Hexagonal RbK3V2O6 from first principles

The starting structure is that of K2HfO3 (P63/mcm), with Hf replaced by V, and the K on one of its sites replaced by Rb.

Method
VASP relaxed the atoms and the lattice in PBE+U, with PBE PAW potentials (O, K_sv, V_pv, Rb_sv), a 520 eV cutoff, Gaussian smearing of 0.05 eV, U = 3.25 eV on V d and 5×5×2 k-points along the computed cell's own vectors. r2SCAN was run once at that geometry, with no U, from the same starting spins. The spins are collinear and spin–orbit coupling is left out, so no moment has an orbital part. An atom's moment is the part within a sphere round it, so the atoms' moments needn't add up to the cell's. In a test, such moments on V to Ni lay typically 0.2 to 0.4 μB from measured ordered moments. In a test, a search of spin orders like the one below ended with antiparallel spins for three in four known antiferromagnets, and with parallel ones for seven in eight ferromagnets.

Computing times, on virtual CPUs of a shared Intel Xeon server
Method | k-points | Work | Runs | Total CPU time
PBE+U (VASP) | 5×5×2 | 1 cell of 24 atoms, relaxed | 4 | 68 min
r2SCAN (VASP) | 5×5×2 | 1 cell of 24 atoms, fixed geometry | 1 | 44 min
A total includes any relaxation, mostly from another method's geometry, and further runs for band edges, spin states, other properties or references, whose cells and meshes can differ.

A machine-learned potential finds that the relaxed structure, once disturbed, distorts and gains about 217 meV per atom or more. The PBE+U formation energy is against the pure elements, each relaxed by the same method but with no U on V. It includes the fitted corrections of Wang et al. (2021) that the Materials Project uses: −0.687 eV for each O and −1.700 eV for each V. In a test on known compounds, such values lay typically 0.05 eV per atom from measured enthalpies, and over 0.18 in one case of ten. It doesn't show whether the crystal is stable against other compounds.

Structure
The crystal is hexagonal, P63/mcm (No. 193), with a = 5.719 Å, c = 12.410 Å. These and the sites are of the conventional cell, and the computed one has 24 atoms.

Element | Site | Position | Spin moment in PBE+U (μB) | Spin moment in r2SCAN (μB)
O | 12k | 0, 0.4251, 0.0906 | −0.04 | −0.06
K | 6g | 0, 0.6881, 1/4 | 0.00 | 0.00
V | 4d | 1/3, 2/3, 0 | 1.09 | 1.12
Rb | 2b | 0, 0, 0 | 0.00 | 0.00

Results
Property | Method and value
Net spin moment of the 24-atom cell | PBE+U gives 4.00 μB, r2SCAN gives 4.00 μB
Formation energy | PBE+U gives −1.971 eV/atom
Volume | PBE+U gives 14.64 Å³ per atom

In PBE+U the state given has parallel spins, and a gap at the computed k-points. Its spins started with sizes of 3 μB on V. The crystal was first relaxed from a start with parallel spins, and two other patterns of signs were then tried at that geometry. The first state is the one given. The nearest other had antiparallel spins that cancel, and lay within 1 meV per atom of V of it, above or below. So small a difference leaves the true order open. The relaxation kept the symmetry of the atoms and their starting spins. Any distortions of under 0.02 Å were then averaged out.